Relaxed structures: V3Si2

Films of V3Si2 with (100) faces were cut to different thicknesses. Each has the bulk's composition, and bare surfaces. The in-plane lattice was held at the bulk's, and all atoms relaxed.

V3Si2 (P4/mbm), relaxed in r2SCAN (VASP):
{"group": "P4/mbm", "cell": {"a": 6.331, "c": 3.241}, "sites": [["Si", "4g", 0.131, 0.369, 0], ["V", "2a", 0, 0, 0], ["V", "4h", 0.1704, 0.6704, 0.5]]}

V3Si2 (P4/mbm), relaxed in PBEsol (GPAW):
{"group": "P4/mbm", "cell": {"a": 6.332, "c": 3.223}, "sites": [["Si", "4g", 0.1318, 0.3682, 0], ["V", "2a", 0, 0, 0], ["V", "4h", 0.1693, 0.6693, 0.5]]}

The (100) surface of V3Si2 (P4/mbm), 6.3 Å film, relaxed in r2SCAN (VASP):
10
Lattice="6.3306 0 0 0 3.2412 0 0 0 18.2987" pbc="T T F"
Si 2.326 0 6.606
V 4.41 1.621 6.705
V 6.268 0 7.548
Si 3.919 0 8.409
V 2.069 1.621 8.665
V 5.234 1.621 9.634
Si 0.754 0 9.89
V 3.102 0 10.751
V 1.245 1.621 11.594
Si 5.492 0 11.693

The (100) surface of V3Si2 (P4/mbm), 6.3 Å film, relaxed in PBEsol (GPAW):
10
Lattice="6.3323 0 0 0 3.2235 0 0 0 18.2987" pbc="T T F"
Si 2.322 0 6.599
V 4.421 1.612 6.712
V 6.259 0 7.549
Si 3.918 0 8.418
V 2.078 1.612 8.674
V 5.244 1.612 9.624
Si 0.752 0 9.88
V 3.093 0 10.749
V 1.255 1.612 11.586
Si 5.488 0 11.699

The (100) surface of V3Si2 (P4/mbm), 9.5 Å film, relaxed in r2SCAN (VASP):
15
Lattice="6.3306 0 0 0 3.2412 0 0 0 21.4579" pbc="T T F"
Si 2.361 0 6.609
V 4.48 1.621 6.692
V 6.328 0 7.533
Si 3.989 0 8.381
V 2.143 1.621 8.698
V 5.251 1.621 9.671
Si 0.811 0 9.882
V 3.165 0 10.729
Si 5.519 0 11.576
V 1.08 1.621 11.787
V 4.187 1.621 12.76
Si 2.342 0 13.077
V 0.002 0 13.925
Si 3.969 0 14.849
V 1.851 1.621 14.766

The (100) surface of V3Si2 (P4/mbm), 9.5 Å film, relaxed in PBEsol (GPAW):
15
Lattice="6.3323 0 0 0 3.2235 0 0 0 21.4579" pbc="T T F"
Si 2.361 0 6.599
V 4.495 1.612 6.702
V 6.323 0 7.543
Si 3.987 0 8.39
V 2.15 1.612 8.693
V 5.262 1.612 9.664
Si 0.819 0 9.881
V 3.166 0 10.729
Si 5.513 0 11.577
V 1.07 1.612 11.794
V 4.183 1.612 12.765
Si 2.346 0 13.068
V 0.01 0 13.915
V 1.837 1.612 14.756
Si 3.971 0 14.859

The (100) surface of V3Si2 (P4/mbm), 12.6 Å film, relaxed in r2SCAN (VASP):
20
Lattice="6.3306 0 0 0 3.2412 0 0 0 24.6171" pbc="T T F"
Si 2.328 0 6.615
V 4.452 1.621 6.691
V 6.297 0 7.526
Si 3.966 0 8.374
V 2.13 1.621 8.726
V 5.218 1.621 9.675
Si 0.778 0 9.881
V 3.131 0 10.71
Si 5.475 0 11.561
V 1.043 1.621 11.804
V 4.208 1.621 12.813
Si 2.31 0 13.056
V 6.297 0 13.907
Si 3.943 0 14.736
V 2.053 1.621 14.942
V 5.295 1.621 15.891
Si 0.8 0 16.243
V 3.132 0 17.091
V 1.287 1.621 17.927
Si 5.493 0 18.002

The (100) surface of V3Si2 (P4/mbm), 12.6 Å film, relaxed in PBEsol (GPAW):
20
Lattice="6.3323 0 0 0 3.2235 0 0 0 24.6171" pbc="T T F"
Si 2.328 0 6.604
V 4.466 1.612 6.699
V 6.291 0 7.536
Si 3.961 0 8.385
V 2.132 1.612 8.71
V 5.226 1.612 9.666
Si 0.785 0 9.875
V 3.13 0 10.715
Si 5.47 0 11.562
V 1.039 1.612 11.798
V 4.205 1.612 12.819
Si 2.304 0 13.055
V 6.296 0 13.902
Si 3.952 0 14.742
V 2.06 1.612 14.951
V 5.298 1.612 15.907
Si 0.795 0 16.232
V 3.124 0 17.081
V 1.3 1.612 17.918
Si 5.494 0 18.013
